Relaxed structures: YNi3Cu2

In YNi3Cu2, one Cu atom in 12 was replaced by Co or Au. All runs used one cell of 36 atoms, in which the atoms and the lattice relaxed.

YNi3Cu2 (P6/mmm), relaxed in HSE06:
{"group": "P6/mmm", "cell": {"a": 4.936, "c": 3.943}, "sites": [["Cu", "2c", "1/3", "2/3", 0], ["Ni", "3g", 0, 0.5, 0.5], ["Y", "1a", 0, 0, 0]]}

YNi3Cu2 (P6/mmm), relaxed in HSEsol:
{"group": "P6/mmm", "cell": {"a": 4.879, "c": 3.896}, "sites": [["Cu", "2c", "1/3", "2/3", 0], ["Ni", "3g", 0, 0.5, 0.5], ["Y", "1a", 0, 0, 0]]}

Co substituting for Cu in YNi3Cu2 (P6/mmm), 1 in 12, spin-polarized, relaxed in r2SCAN:
{"group": "P-62m", "cell": {"a": 8.503, "c": 7.839}, "sites": [["Co", "1a", 0, 0, 0], ["Cu", "1b", 0, 0, 0.5], ["Cu", "2c", "1/3", "2/3", 0], ["Cu", "2d", "1/3", "2/3", 0.5], ["Cu", "3f", 0, 0.6666, 0], ["Cu", "3g", 0, 0.667, 0.5], ["Ni", "6i", 0, 0.8343, 0.2471], ["Ni", "12l", 0.1673, 0.6683, 0.2503], ["Y", "3f", 0, 0.3335, 0], ["Y", "3g", 0, 0.3335, 0.5]]}

Co substituting for Cu in YNi3Cu2 (P6/mmm), 1 in 12, spin-polarized, relaxed in PBEsol:
{"group": "P-62m", "cell": {"a": 8.444, "c": 7.815}, "sites": [["Co", "1a", 0, 0, 0], ["Cu", "1b", 0, 0, 0.5], ["Cu", "2c", "1/3", "2/3", 0], ["Cu", "2d", "1/3", "2/3", 0.5], ["Cu", "3f", 0, 0.6653, 0], ["Cu", "3g", 0, 0.6678, 0.5], ["Ni", "6i", 0, 0.8344, 0.2469], ["Ni", "12l", 0.167, 0.6675, 0.2504], ["Y", "3f", 0, 0.3313, 0], ["Y", "3g", 0, 0.3333, 0.5]]}

Au substituting for Cu in YNi3Cu2 (P6/mmm), 1 in 12, relaxed in r2SCAN:
{"group": "P-62m", "cell": {"a": 8.533, "c": 7.907}, "sites": [["Au", "1a", 0, 0, 0], ["Cu", "1b", 0, 0, 0.5], ["Cu", "2c", "1/3", "2/3", 0], ["Cu", "2d", "1/3", "2/3", 0.5], ["Cu", "3f", 0, 0.6676, 0], ["Cu", "3g", 0, 0.6594, 0.5], ["Ni", "6i", 0, 0.8287, 0.259], ["Ni", "12l", 0.1665, 0.6648, 0.2495], ["Y", "3f", 0, 0.3403, 0], ["Y", "3g", 0, 0.3299, 0.5]]}

Au substituting for Cu in YNi3Cu2 (P6/mmm), 1 in 12, relaxed in PBEsol:
{"group": "P-62m", "cell": {"a": 8.485, "c": 7.877}, "sites": [["Au", "1a", 0, 0, 0], ["Cu", "1b", 0, 0, 0.5], ["Cu", "2c", "1/3", "2/3", 0], ["Cu", "2d", "1/3", "2/3", 0.5], ["Cu", "3f", 0, 0.668, 0], ["Cu", "3g", 0, 0.6594, 0.5], ["Ni", "6i", 0, 0.829, 0.2588], ["Ni", "12l", 0.1664, 0.6648, 0.2495], ["Y", "3f", 0, 0.3401, 0], ["Y", "3g", 0, 0.3299, 0.5]]}

Au substituting for Cu in YNi3Cu2 (P6/mmm), 1 in 12, relaxed in HSE06:
{"group": "P-62m", "cell": {"a": 8.578, "c": 7.942}, "sites": [["Au", "1a", 0, 0, 0], ["Cu", "1b", 0, 0, 0.5], ["Cu", "2c", "1/3", "2/3", 0], ["Cu", "2d", "1/3", "2/3", 0.5], ["Cu", "3f", 0, 0.6685, 0], ["Cu", "3g", 0, 0.6589, 0.5], ["Ni", "6i", 0, 0.8288, 0.2591], ["Ni", "12l", 0.1664, 0.6644, 0.2492], ["Y", "3f", 0, 0.3402, 0], ["Y", "3g", 0, 0.329, 0.5]]}

Au substituting for Cu in YNi3Cu2 (P6/mmm), 1 in 12, relaxed in HSEsol:
{"group": "P-62m", "cell": {"a": 8.479, "c": 7.849}, "sites": [["Au", "1a", 0, 0, 0], ["Cu", "1b", 0, 0, 0.5], ["Cu", "2c", "1/3", "2/3", 0], ["Cu", "2d", "1/3", "2/3", 0.5], ["Cu", "3f", 0, 0.6689, 0], ["Cu", "3g", 0, 0.6586, 0.5], ["Ni", "6i", 0, 0.8288, 0.2592], ["Ni", "12l", 0.1664, 0.6644, 0.2492], ["Y", "3f", 0, 0.3406, 0], ["Y", "3g", 0, 0.329, 0.5]]}
